Sc4TiMnPt6 (P-3m1)

This crystal was built from Sc2MnNi3 (P63/mmc) by replacing 50% of the Mn by Ti in an ordered pattern, then replacing Ni by Pt.

Method
VASP relaxed the cell in r2SCAN, with PBE PAW potentials (Sc_sv, Ti_sv, Mn_pv, Pt), a 500 eV cutoff, Gaussian smearing of 0.1 eV. That geometry also served for BEEF-vdW (VASP). A copy was also relaxed with PBEsol (Quantum ESPRESSO) and the machine-learned potential PET-OMat-S.

Computing times, on virtual CPUs of a shared Intel Xeon server
Method | k-points | One run
r2SCAN (VASP) | 8×8×4 | not given
r2SCAN (GPAW) | 8×8×4 | 15 min on 8 CPUs
PBEsol (Quantum ESPRESSO) | 8×8×4 | not given
BEEF-vdW (VASP) | 8×8×4 | not given
PET-OMat-S | n/a | under 1 s on 1 CPU
PBEsol+DMFT (w2dynamics) | 8×8×4 | not given
One run is the wall time to compute the 12-atom cell from scratch, at fixed geometry with those k-points, plus any analysis of its bands, orbitals and charges, which differs between methods. DMFT's k-points and times are for primitive cells, which can have fewer atoms, and one run covers its bands and all the iterations of its loop.

r2SCAN tends to overstate a metal's moments. The formation energy's elemental references include antiferromagnetic fcc Mn. BEEF-vdW is a GGA with nonlocal correlation for dispersion forces, fitted with surface chemistry in mind. The density of states is a broadened average over interpolated bands, and can be 20% or more from the value at the Fermi level itself. The spins were started parallel, and another order may lie lower.

Structure
The crystal is trigonal (P-3m1). Its primitive cell in fractional coordinates:
a, b, c = 5.413, 5.413, 8.164 Å; α, β, γ = 90°, 90°, 120°
Sc 0.3333 0.6667 0.0585
Sc 0.6667 0.3333 0.9415
Sc 0.6667 0.3333 0.5643
Sc 0.3333 0.6667 0.4357
Ti 0 0 0
Mn 0 0 0.5
Pt 0.8299 0.6598 0.2472
Pt 0.1701 0.3402 0.7528
Pt 0.1701 0.8299 0.7528
Pt 0.8299 0.1701 0.2472
Pt 0.3402 0.1701 0.2472
Pt 0.6598 0.8299 0.7528

Properties
Property | r2SCAN | PBEsol | PET-OMat-S | BEEF-vdW
Formation energy (eV/atom) | −1.100 | −0.977 | −0.985 | n/a
Spin moment per atom (μB) | 0.32 | 0.30 | n/a | 0.30
Volume per atom (Å³) | 17.26 | 16.73 | 17.13 | n/a
Bulk modulus (GPa) | n/a | n/a | 140 | n/a
Density of states within 0.4 eV of E_F (states/eV per atom) | 0.62 | 0.72 | n/a | 0.77

It has no band gap in r2SCAN. Dynamical mean-field theory (PBEsol+DMFT in w2dynamics; U = 6 eV and J = 0.76 eV on Mn d; U = 3.7 eV and J = 0.57 eV on Ti d) describes the paramagnet at 600 K. Such results depend on U and J. The paramagnet is a metal whose carriers scatter off the localised d electrons of Mn, so no mass enhancement is given. It has unscreened d moments of up to 3.5 μB.

Stability
At 0 K, PET-OMat-S finds no imaginary vibration in a supercell of 48 atoms.